Computed properties of Sn2Si4CGe5 (P3m1)

The starting structure is that of SiGe (F-43m), with 1/6 of the Ge replaced by C and 1/3 of the Si replaced by Sn in one ordered arrangement.

Structure relaxed by PBE in a DFT program. Relaxed separately: the machine-learned potential PET-OMat-S and r2SCAN.

Computing times, on virtual CPUs of a shared Intel Xeon (Granite Rapids) server
Method | k-points | One run
PBE | 9×9×2 | 2.7 min on 1 CPU
r2SCAN | 9×9×2 | 96 s on 1 CPU
PET-OMat-S | n/a | under 1 s on 1 CPU
One run is the wall time to compute the 12-atom cell from scratch, at fixed geometry with those k-points, plus any analysis of its bands, orbitals and charges, which differs between methods.

A machine-learned potential finds that this structure, once disturbed, distorts and gains at least 83 meV per atom. The density of states is a broadened average over interpolated bands, and can be 20% or more from the value at the Fermi level itself. The formation energy's elemental references include diamond-cubic C.

The crystal is trigonal (P3m1). Its primitive cell in POSCAR format:
Sn2Si4CGe5
1.0
3.9688 0 0
-1.9844 3.4371 0
0 0 19.6879
C Si Ge Sn
1 4 5 2
Direct
0.6667 0.3333 0.7086
0.3333 0.6667 0.1626
0 0 0.5203
0.3333 0.6667 0.6839
0.6667 0.3333 0.8049
0.3333 0.6667 0.0409
0.6667 0.3333 0.2036
0 0 0.3981
0.3333 0.6667 0.5608
0 0 0.846
0 0 0.981
0.6667 0.3333 0.3393

Formation energy (eV/atom): PBE gives 0.303, PET-OMat-S gives 0.303, r2SCAN gives 0.302
Volume per atom (Å³): PBE gives 22.38, PET-OMat-S gives 22.28, r2SCAN gives 21.74
Bulk modulus (GPa): PET-OMat-S gives 64
Density of states within 0.4 eV of E_F (states/eV per atom): PBE gives 0.14, r2SCAN gives 0.10

It has no band gap in PBE.

At 0 K, PET-OMat-S finds it unstable, with imaginary vibration in a supercell of 48 atoms (down to 133i cm⁻¹). In PBE it is unstable against its elements.